Ni6GeTe2 (I4mm)

The starting structure is a calculated one, made by putting other elements into a structure from the Materials Project or the Crystallography Open Database and relaxing it with the learned potential PET-OMat.

PBEsol: plane-wave DFT, gave the structure
HSE06: hybrid DFT, at the PBEsol geometry
SevenNet-l3i5: machine-learned potential, relaxed for itself

Computing times, on virtual CPUs of a shared AMD EPYC server
Method | k-points | One run
PBEsol | 9×9×9 | 80 s on 1 CPU
r2SCAN | 9×9×9 | 88 s on 1 CPU
HSE06 | 9×9×9 | 79 s on 16 CPUs
HSEsol | 9×9×9 | 75 s on 16 CPUs
SevenNet-l3i5 | n/a | under 1 s on 1 CPU
One run is the wall time to compute the 9-atom cell from scratch, at fixed geometry with those k-points, plus any analysis of its bands, orbitals and charges, which differs between methods.

The properties listed below are for a state with no moment on Ni. HSE06 tends to make a metal's bands too wide and its moments too large, so a GGA is often nearer to measurement. The density of states is a broadened average over interpolated bands, and can be 20% or more from the value at the Fermi level itself.

The crystal is tetragonal (I4mm). Its primitive cell in JSON:
{"lattice_angstrom": [[0.0, -3.6793, 0.0], [-3.6793, 0.0, 0.0], [1.8397, -1.8397, -9.3513]], "species": ["Ni", "Ni", "Ni", "Ni", "Ni", "Ni", "Ge", "Te", "Te"], "fractional": [[0.0004, 0.9996, 0.9992], [0.3093, 0.6907, 0.3814], [0.5885, 0.9115, 0.8229], [0.0885, 0.4115, 0.8229], [0.9115, 0.5885, 0.1771], [0.4115, 0.0885, 0.1771], [0.4992, 0.5008, 0.0017], [0.1767, 0.8233, 0.6465], [0.8164, 0.1836, 0.3673]]}

Formation energy (eV/atom): PBEsol gives −0.239, SevenNet-l3i5 gives −0.228
Volume per atom (Å³): PBEsol gives 14.07, SevenNet-l3i5 gives 14.65
Bulk modulus (GPa): PBEsol gives 135, SevenNet-l3i5 gives 102
Density of states at E_F (states/eV per atom): PBEsol gives 0.61, HSE06 gives 0.41

It has no band gap in PBEsol, and the states at the Fermi level are mainly Ni d. It has none in HSE06 or HSEsol either.

At 0 K, PBEsol finds no imaginary vibration at the zone centre.